Monoclinic HfZrV2C3N from first principles

This crystal was derived from Ti2Cr2C3N (R-3m; itself made from Ti4C3N by substitution) by replacing Cr by V, then replacing Ti by Hf, then replacing 50% of the Hf by Zr in an ordered pattern.

Our DFT code relaxed the cell in r2SCAN, with our DFT code's soft PAW datasets, plane waves to 500 eV, Gaussian smearing of 0.1 eV. A copy was also relaxed with the hybrid HSE06 (our DFT code) and PBEsol (our DFT code).

Computing times, on virtual CPUs of a shared AMD EPYC server
Method | k-points | One run
r2SCAN (our DFT code) | 9×6×3 | 86 s on 1 CPU
r2SCAN (VASP) | 9×6×3 | not given
PBEsol (our DFT code) | 9×6×3 | 52 s on 1 CPU
OFR2 (VASP) | 9×6×3 | not given
r2SCAN+SOC (our DFT code) | 9×6×3 | 1.8 min on 2 CPUs
HISS+SOC (our DFT code) | 9×6×3 | 5.1 min on 16 CPUs
HSE06 (our DFT code) | 9×6×3 | 70 s on 6 CPUs
PBEsol+DMFT (w2dynamics) | 12×6×4 | not given
One run is the wall time to compute the 16-atom cell from scratch, at fixed geometry with those k-points, plus any analysis of its bands, orbitals and charges, which differs between methods. DMFT's k-points and times are for primitive cells, which can have fewer atoms, and one run covers its bands and all the iterations of its loop.

The formation energy's elemental references include diamond-cubic C. HSE06 tends to make a metal's bands too wide and its moments too large, so a GGA is often nearer to measurement. The density of states is a broadened average over interpolated bands, and can be 20% or more from the value at the Fermi level itself.

The crystal is monoclinic (P2/m). Its primitive cell in extended XYZ format, in Å:
16
Lattice="-1.5736 -2.7255 0 -4.7224 2.7265 0.0001 1.5742 -0.9089 -9.9109" pbc="T T T"
C -3.165 1.827 -2.662
C -1.555 -0.919 -2.686
C 0 -1.817 -4.955
C -1.574 0.909 -4.955
C 0.017 -0.01 -7.249
C -3.167 0.011 -7.225
N 0 0 0
N -3.148 0 0
Hf -0.004 -1.815 -8.518
Hf -4.718 0.907 -1.393
Zr -1.574 0.909 -8.477
Zr -1.574 0.909 -1.434
V 0.034 -0.02 -3.865
V -3.18 0.019 -3.895
V -3.182 1.837 -6.046
V -1.542 -0.927 -6.016

At 0 K, PBEsol finds no imaginary vibration at the zone centre.

Property | r2SCAN | HSE06 | PBEsol
Formation energy (eV/atom) | −0.997 | −0.939 | −0.928
Volume per atom (Å³) | 10.63 | 10.45 | 10.39
Density of states within 0.4 eV of E_F (states/eV per atom) | 0.39 | 0.24 | 0.40

It has no band gap in r2SCAN, and the states at the Fermi level are mainly V d. It has none in HISS+SOC or HSE06 either. Dynamical mean-field theory (PBEsol+DMFT in w2dynamics; U = 5.8 eV and J = 0.64 eV on V d; a static U of 6 eV on N p) describes the paramagnet at 600 K. Such results depend on U and J, and some true Mott insulators stay metals. The paramagnet is a Fermi liquid. It has a mass enhancement of 1.2 and no large unscreened d moment.